Relaxed structures: Na2LiPSe4

Films of Na2LiPSe4 with (100) faces were cut to different thicknesses. Each has the bulk's composition, and bare surfaces. The in-plane lattice was held at the bulk's, and all atoms relaxed.

The (100) surface of Na2LiPSe4 (I-4), 3.6 Å film, relaxed in HSE06:
8
Lattice="7.1465 0 0 0 7.8334 0 0 0 15.8677" pbc="T T F"
Se 6.056 3.4 6.523
Se 1.427 0.758 6.847
Li 3.573 0.197 7.934
P 0 2.114 7.934
Na 3.573 3.047 7.934
Na 0 5.908 7.934
Se 5.719 0.758 9.02
Se 1.091 3.4 9.344

The (100) surface of Na2LiPSe4 (I-4), 3.6 Å film, relaxed in PBEsol:
8
Lattice="7.12 0 0 0 7.6196 0 0 0 15.8677" pbc="T T F"
Se 6.028 3.347 6.509
Se 1.434 0.724 6.835
Li 3.56 0.091 7.934
P 0 2.078 7.934
Na 3.56 2.945 7.934
Na 0 5.793 7.934
Se 5.686 0.724 9.033
Se 1.092 3.347 9.359

The (100) surface of Na2LiPSe4 (I-4), 3.6 Å film, relaxed in r2SCAN:
8
Lattice="7.1367 0 0 0 7.801 0 0 0 15.8677" pbc="T T F"
Se 6.049 3.412 6.514
Se 1.436 0.768 6.849
Li 3.568 0.116 7.934
P 0 2.133 7.934
Na 3.568 2.978 7.934
Na 0 5.916 7.934
Se 5.7 0.768 9.019
Se 1.088 3.412 9.353

The (100) surface of Na2LiPSe4 (I-4), 7.1 Å film, relaxed in HSE06:
16
Lattice="7.1465 0 0 0 7.8334 0 0 0 19.4277" pbc="T T F"
Se 0.825 0.431 6.654
Se 6.12 3.52 6.665
P 6.875 1.883 7.878
Na 6.508 6.106 7.917
Na 3.667 3.8 8.331
Li 2.64 0.577 8.397
Se 5.214 0.821 8.937
Se 1.181 2.444 9.514
Se 2.392 6.361 9.914
Se 5.506 4.738 10.49
Li 0.933 4.494 11.03
Na 7.053 7.717 11.097
Na 4.212 2.19 11.511
P 3.845 5.8 11.55
Se 2.748 4.348 12.773
Se 4.6 7.437 12.763

The (100) surface of Na2LiPSe4 (I-4), 7.1 Å film, relaxed in PBEsol:
16
Lattice="7.12 0 0 0 7.6196 0 0 0 19.4277" pbc="T T F"
Se 0.864 0.378 6.649
Se 6.014 3.4 6.628
P 6.822 1.799 7.856
Na 6.691 5.81 8.039
Li 2.678 0.644 8.349
Na 3.614 3.879 8.31
Se 5.197 0.666 8.918
Se 1.156 2.473 9.484
Se 2.404 6.283 9.944
Se 5.483 4.476 10.51
Na 7.066 0.069 11.118
Li 0.882 4.454 11.079
Na 3.989 2.001 11.389
P 3.858 5.608 11.572
Se 2.696 4.188 12.779
Se 4.666 7.209 12.8

The (100) surface of Na2LiPSe4 (I-4), 7.1 Å film, relaxed in r2SCAN:
16
Lattice="7.1367 0 0 0 7.801 0 0 0 19.4277" pbc="T T F"
Se 0.868 0.425 6.637
Se 6.16 3.52 6.684
P 6.905 1.863 7.875
Na 6.615 6.061 7.999
Na 3.655 3.842 8.296
Li 2.683 0.571 8.385
Se 5.241 0.784 8.932
Se 1.219 2.437 9.532
Se 2.35 6.337 9.896
Se 5.464 4.685 10.496
Li 0.885 4.471 11.043
Na 7.05 7.743 11.132
Na 4.09 2.16 11.429
P 3.8 5.764 11.553
Se 4.545 7.42 12.744
Se 2.7 4.326 12.79

The (100) surface of Na2LiPSe4 (I-4), 10.7 Å film, relaxed in HSE06:
24
Lattice="7.1465 0 0 0 7.8334 0 0 0 22.9877" pbc="T T F"
Se 1.59 0.921 6.731
Se 6.32 3.565 6.678
Na 3.678 3.054 7.803
P 0.128 2.059 7.927
Li 3.398 7.8 8.198
Na 0.022 5.851 8.402
Se 5.763 0.692 8.881
Se 1.245 3.042 9.594
Se 4.876 4.566 10.212
Se 2.262 7.094 10.263
Na 0 0.844 11.494
Na 3.573 1.908 11.494
Li 0 4.245 11.494
P 3.573 5.799 11.494
Se 4.884 7.094 12.725
Se 2.27 4.566 12.776
Se 5.901 3.042 13.394
Se 1.384 0.692 14.106
Na 7.125 5.851 14.585
Li 3.749 7.8 14.79
P 7.018 2.059 15.061
Na 3.468 3.054 15.184
Se 5.556 0.921 16.256
Se 0.826 3.565 16.309

The (100) surface of Na2LiPSe4 (I-4), 10.7 Å film, relaxed in PBEsol:
24
Lattice="7.12 0 0 0 7.6196 0 0 0 22.9877" pbc="T T F"
Se 6.262 3.482 6.676
Se 1.511 0.789 6.791
Na 3.646 2.904 7.85
P 0.083 2.005 7.971
Li 3.391 7.449 8.186
Na 0.054 5.756 8.358
Se 5.662 0.678 8.964
Se 1.227 3.018 9.617
Se 4.864 4.422 10.188
Se 2.226 6.945 10.274
Na 0 0.916 11.494
Na 3.56 1.865 11.494
Li 0 4.302 11.494
P 3.56 5.645 11.494
Se 4.894 6.945 12.714
Se 2.256 4.422 12.799
Se 5.893 3.018 13.371
Se 1.458 0.678 14.024
Na 7.066 5.756 14.63
Li 3.729 7.449 14.801
P 7.037 2.005 15.017
Na 3.474 2.904 15.137
Se 5.609 0.789 16.196
Se 0.858 3.482 16.312

The (100) surface of Na2LiPSe4 (I-4), 10.7 Å film, relaxed in r2SCAN:
24
Lattice="7.1367 0 0 0 7.801 0 0 0 22.9877" pbc="T T F"
Se 6.305 3.56 6.676
Se 1.534 0.86 6.751
Na 3.671 2.998 7.829
P 0.104 2.054 7.938
Li 3.381 7.693 8.183
Na 0.02 5.868 8.398
Se 5.699 0.716 8.916
Se 1.243 3.043 9.599
Se 4.86 4.558 10.185
Se 2.235 7.081 10.276
Na 0 0.879 11.494
Na 3.568 1.908 11.494
Li 0 4.279 11.494
P 3.568 5.784 11.494
Se 4.901 7.081 12.711
Se 2.276 4.558 12.802
Se 5.894 3.043 13.389
Se 1.437 0.716 14.071
Na 7.116 5.868 14.589
Li 3.755 7.693 14.805
P 7.033 2.054 15.049
Na 3.466 2.998 15.159
Se 5.603 0.86 16.236
Se 0.832 3.56 16.311

The (100) surface of Na2LiPSe4 (I-4), 14.2 Å film, relaxed in HSE06:
32
Lattice="7.1465 0 0 0 7.8334 0 0 0 26.5478" pbc="T T F"
Se 1.553 0.978 6.732
Se 6.215 3.549 6.698
P 0.048 2.049 7.933
Na 3.591 3.036 7.88
Li 3.339 7.781 8.16
Na 7.093 5.787 8.452
Se 5.696 0.635 8.84
Se 1.105 3.025 9.644
Se 4.799 4.558 10.257
Se 2.248 7.145 10.275
Na 6.95 0.722 11.454
P 3.492 5.805 11.519
Li 6.979 4.186 11.577
Na 3.343 1.921 11.662
Se 2.143 4.528 12.71
Se 4.794 6.963 12.894
Se 5.926 3.047 13.654
Se 1.43 0.611 13.838
Na 0.23 5.837 14.885
Li 3.741 0.269 14.971
P 0.081 1.889 15.029
Na 3.77 4.638 15.093
Se 5.921 0.641 16.29
Se 1.325 3.229 16.273
Se 2.468 6.942 16.904
Se 5.024 4.552 17.708
Na 3.627 1.871 18.096
Li 0.234 3.864 18.387
P 3.526 5.966 18.615
Na 7.129 6.952 18.668
Se 2.02 4.894 19.816
Se 4.505 7.465 19.849

The (100) surface of Na2LiPSe4 (I-4), 14.2 Å film, relaxed in PBEsol:
32
Lattice="7.12 0 0 0 7.6196 0 0 0 26.5478" pbc="T T F"
Se 6.153 3.475 6.748
Se 1.409 0.784 6.846
Na 3.529 2.859 7.944
P 7.093 1.989 8.033
Li 3.309 7.391 8.175
Na 7.094 5.742 8.444
Se 5.533 0.655 8.994
Se 1.078 2.977 9.719
Se 4.77 4.44 10.212
Se 2.208 7.019 10.325
Na 6.926 0.809 11.522
P 3.46 5.637 11.534
Na 3.44 1.854 11.611
Li 6.906 4.229 11.596
Se 2.109 4.328 12.703
Se 4.798 6.768 12.927
Se 5.882 2.959 13.621
Se 1.451 0.518 13.845
Na 0.12 5.663 14.937
Li 3.774 0.42 14.952
P 0.1 1.827 15.014
Na 3.754 4.619 15.026
Se 1.352 3.209 16.222
Se 5.91 0.63 16.335
Se 2.482 6.787 16.829
Se 5.147 4.464 17.554
Na 3.586 1.932 18.103
Li 0.251 3.581 18.373
P 3.587 5.799 18.515
Na 0.031 6.669 18.604
Se 2.151 4.594 19.702
Se 4.527 7.285 19.8

The (100) surface of Na2LiPSe4 (I-4), 14.2 Å film, relaxed in r2SCAN:
32
Lattice="7.1367 0 0 0 7.801 0 0 0 26.5478" pbc="T T F"
Se 6.193 3.546 6.707
Se 1.469 0.891 6.764
Na 3.572 2.971 7.911
P 0.008 2.041 7.956
Li 3.308 7.662 8.149
Na 7.077 5.818 8.458
Se 5.605 0.671 8.895
Se 1.096 3.018 9.658
Se 4.779 4.552 10.232
Se 2.218 7.133 10.296
Na 6.932 0.763 11.468
P 3.478 5.782 11.526
Na 3.363 1.914 11.644
Li 6.955 4.213 11.582
Se 2.138 4.497 12.725
Se 4.805 6.935 12.898
Se 5.9 3.035 13.649
Se 1.431 0.596 13.822
Na 0.205 5.814 14.904
Li 3.75 0.313 14.966
P 0.091 1.882 15.022
Na 3.773 4.664 15.079
Se 5.926 0.652 16.316
Se 1.35 3.233 16.251
Se 2.472 6.919 16.89
Se 5.1 4.571 17.653
Na 3.628 1.917 18.09
Li 0.26 3.761 18.399
P 3.56 5.942 18.592
Na 7.133 6.871 18.637
Se 2.099 4.792 19.784
Se 4.512 7.447 19.84
